Computed properties of Ru5PtAl6 (C2/m)

Ru5PtAl6 was built from RuAl (Pm-3m) by replacing 16.7% of the Ru by Pt in an ordered pattern.

Structure relaxed by r2SCAN in our DFT code. Also run on that structure: RPA@r2SCAN (VASP). Relaxed separately: PBEsol (our DFT code) and the machine-learned potential MACE-MPA-0.

Computing times, on virtual CPUs of a shared AMD EPYC server
Method | k-points | One run
r2SCAN (our DFT code) | 10×10×8 | 2.6 min on 2 CPUs
PBEsol (our DFT code) | 10×10×8 | 2.7 min on 1 CPU
RPA@r2SCAN (VASP) | n/a | not given
MACE-MPA-0 | n/a | under 1 s on 1 CPU
One run is the wall time to compute the 12-atom cell from scratch, at fixed geometry with those k-points, plus any analysis of its bands, orbitals and charges, which differs between methods. The RPA's time for a cell covers about twenty starts of its program, on the primitive cell and several k-meshes, which count as one run.

The RPA's numerical error is about 5 meV per atom in a crystal with a clear gap and 15 in one without, or at times three times that, so it doesn't resolve smaller differences. The density of states is a broadened average over interpolated bands, and can be 20% or more from the value at the Fermi level itself. The k-mesh alone changes the proportions of a cell here by 2.2%, so axial ratios and single lattice constants are uncertain by about that much.

The crystal is monoclinic, C2/m (No. 12), with a = 8.452 Å, b = 5.974 Å, c = 6.687 Å, β = 108.5°. Its sites are Al 8j (0.085, 0.256, 0.340), 4e (1/4, 1/4, 0); Pt 2a (0, 0, 0); Ru 4i (0.165, 0, 0.668), 4i (0.330, 0, 0.329), 2b (0, 1/2, 0).

Property | r2SCAN | PBEsol | RPA@r2SCAN | MACE-MPA-0
Formation energy (eV/atom) | −0.838 | −0.749 | −0.768 | −0.783
Volume per atom (Å³) | 13.34 | 13.26 | n/a | 13.64
Bulk modulus (GPa) | n/a | 220 | n/a | 215
Density of states within 0.4 eV of E_F (states/eV per atom) | 0.60 | 0.63 | n/a | n/a
Shear modulus (GPa) | n/a | 116 | n/a | 127
Debye temperature from elasticity (K) | n/a | 502 | n/a | 527

It has no band gap in r2SCAN, and the states at the Fermi level are mainly Ru d.

At 0 K, r2SCAN finds no imaginary vibration at the zone centre. Its r2SCAN energy of mixing from RuAl and PtAl in the Pm-3m structure is −77 meV/atom. In RPA@r2SCAN (VASP), at the r2SCAN geometry, this crystal's energy of mixing from RuAl and PtAl in the Pm-3m structure is −83.4 meV/atom.